Relaxed structures: WMo3S2Te6

One point defect at a time was put into WMo3S2Te6: Te vacancy (site 1 of 6); Mo-on-Te antisite (site 2 of 6); Te vacancy (site 3 of 6). The perfect cell has 24 atoms. Its lattice was held, and the atoms relaxed.

A neutral Te vacancy (site 1 of 6) in WMo3S2Te6 (Cm), 24-atom cell, spin-polarized, relaxed in r2SCAN+rVV10:
23
Lattice="1.3299 -3.4404 -5.8013 -1.3299 -3.4404 5.8013 -13.1425 1.7202 -5.5374" pbc="T T T"
Te -10.584 -1.72 -9.01
Mo -9.123 -1.72 -6.729
Te -11.109 -3.441 -6.087
Te -4.223 -1.722 -6.066
Te -11.109 0.001 -6.087
Te -7.626 -3.468 -5.261
Mo -2.672 -3.441 -4.624
Mo -9.838 -3.406 -3.644
Mo -9.838 -0.034 -3.644
S -4.5 -3.44 -3.049
S -8.646 -5.16 -2.524
S -8.599 -1.72 -2.493
Te -1.246 -3.441 -2.315
W -3.309 -5.162 -1.832
W -3.309 -1.72 -1.831
Mo -10.431 -1.72 -1.01
Te -5.552 -1.719 -0.265
Te -8.955 -3.412 0.54
Te -2.015 -5.157 0.553
Te -2.014 -1.725 0.554
Mo -4.01 -3.441 1.177
S -5.832 -3.441 2.753
Te -2.573 -3.441 3.481

A neutral Te vacancy (site 1 of 6) in WMo3S2Te6 (Cm), 24-atom cell, spin-polarized, relaxed in rVV10:
23
Lattice="1.3677 -3.4956 -5.886 -1.3677 -3.4956 5.886 -13.1496 1.7478 -5.5341" pbc="T T T"
Te -10.597 -1.747 -9.069
Mo -9.114 -1.747 -6.748
Te -4.226 -1.75 -6.161
Te -11.134 -3.496 -6.097
Te -11.134 0.002 -6.097
Te -7.597 -3.522 -5.249
Mo -2.652 -3.496 -4.688
Mo -9.853 -3.457 -3.609
Mo -9.852 -0.037 -3.609
S -4.507 -3.495 -3.095
S -8.65 -5.242 -2.475
S -8.596 -1.747 -2.443
Te -1.205 -3.496 -2.34
W -3.308 -5.245 -1.86
W -3.307 -1.747 -1.859
Mo -10.46 -1.747 -0.948
Te -5.593 -1.746 -0.274
Te -1.998 -5.239 0.569
Te -8.963 -3.468 0.637
Te -1.998 -1.754 0.569
Mo -4.03 -3.496 1.197
S -5.879 -3.497 2.792
Te -2.567 -3.496 3.539

A neutral Mo-on-Te antisite (site 2 of 6) in WMo3S2Te6 (Cm), 24-atom cell, relaxed in r2SCAN+rVV10:
24
Lattice="1.3299 -3.4404 -5.8013 -1.3299 -3.4404 5.8013 -13.1425 1.7202 -5.5374" pbc="T T T"
Te -10.611 -1.72 -9.055
S -7.35 -1.72 -8.309
Mo -9.182 -1.722 -6.749
Te -11.165 -3.455 -6.122
Te -11.162 0.016 -6.124
Te -4.127 -1.695 -6.034
Te -7.628 -3.435 -5.293
Mo -2.633 -3.44 -4.578
Mo -9.887 -3.442 -3.732
Mo -9.888 0.003 -3.732
Te -11.946 -1.719 -3.239
S -4.655 -0.001 -3.068
S -4.429 -3.442 -3.001
S -8.676 -1.718 -2.515
Te -1.193 -3.442 -2.3
W -3.232 -5.341 -1.915
W -3.234 -1.544 -1.915
Mo -10.489 -1.716 -0.946
Te -5.459 -1.746 -0.231
Te -1.963 -5.188 0.547
Te -8.967 -3.444 0.501
Te -1.964 -1.693 0.545
Mo -3.948 -3.441 1.469
Mo -2.592 -3.444 3.544

A neutral Mo-on-Te antisite (site 2 of 6) in WMo3S2Te6 (Cm), 24-atom cell, relaxed in rVV10:
24
Lattice="1.3677 -3.4956 -5.886 -1.3677 -3.4956 5.886 -13.1496 1.7478 -5.5341" pbc="T T T"
Te -10.602 -1.747 -9.107
S -7.294 -1.748 -8.34
Mo -9.152 -1.751 -6.764
Te -11.17 -3.51 -6.129
Te -4.148 -1.727 -6.135
Te -11.166 0.017 -6.132
Te -7.577 -3.49 -5.274
Mo -2.635 -3.497 -4.643
Mo -9.878 -3.496 -3.695
Mo -9.88 0.004 -3.696
Te -11.978 -1.746 -3.206
S -4.683 -0.001 -3.117
S -4.451 -3.499 -3.045
S -8.658 -1.744 -2.461
Te -1.165 -3.498 -2.327
W -3.241 -5.43 -1.947
W -3.243 -1.566 -1.949
Mo -10.496 -1.742 -0.876
Te -5.519 -1.771 -0.249
Te -1.968 -5.269 0.566
Te -8.958 -3.498 0.601
Te -1.968 -1.723 0.562
Mo -3.989 -3.496 1.486
Mo -2.607 -3.499 3.584

A neutral Te vacancy (site 3 of 6) in WMo3S2Te6 (Cm), 24-atom cell, relaxed in r2SCAN+rVV10:
23
Lattice="1.3299 -3.4404 -5.8013 -1.3299 -3.4404 5.8013 -13.1425 1.7202 -5.5374" pbc="T T T"
Te -10.547 -1.719 -9.026
S -7.293 -1.721 -8.281
Mo -9.117 -1.72 -6.718
Te -11.109 -3.439 -6.088
Te -4.225 -1.72 -6.067
Te -11.11 -0.001 -6.088
Te -7.579 -3.446 -5.273
Mo -2.681 -3.511 -4.648
Mo -9.821 -3.439 -3.703
Mo -9.822 -0.002 -3.703
Te -11.879 -1.721 -3.228
S -4.507 -3.436 -3.035
S -4.507 -0.004 -3.035
S -8.617 -1.72 -2.476
Te -1.283 -3.416 -2.34
W -3.334 -5.161 -1.829
W -3.327 -1.72 -1.772
Mo -10.452 -1.72 -0.92
Te -8.91 -3.435 0.529
Te -2.069 -5.161 0.575
Te -1.995 -1.72 0.558
Mo -4.011 -3.37 1.153
Te -2.613 -3.465 3.461

A neutral Te vacancy (site 3 of 6) in WMo3S2Te6 (Cm), 24-atom cell, relaxed in rVV10:
23
Lattice="1.3677 -3.4956 -5.886 -1.3677 -3.4956 5.886 -13.1496 1.7478 -5.5341" pbc="T T T"
Te -10.545 -1.747 -9.084
S -7.243 -1.748 -8.318
Mo -9.093 -1.748 -6.738
Te -4.241 -1.747 -6.163
Te -11.119 -3.495 -6.101
Te -11.119 -0.001 -6.102
Te -7.534 -3.501 -5.261
Mo -2.679 -3.566 -4.714
Mo -9.817 -3.494 -3.672
Mo -9.819 -0.002 -3.672
Te -11.915 -1.749 -3.201
S -4.53 -3.487 -3.083
S -4.529 -0.008 -3.083
Te -1.257 -3.473 -2.365
S -8.602 -1.748 -2.428
W -3.352 -5.243 -1.863
W -3.344 -1.748 -1.801
Mo -10.464 -1.748 -0.856
Te -2.071 -5.243 0.583
Te -8.902 -3.49 0.626
Te -1.994 -1.747 0.572
Mo -4.047 -3.425 1.172
Te -2.624 -3.518 3.521
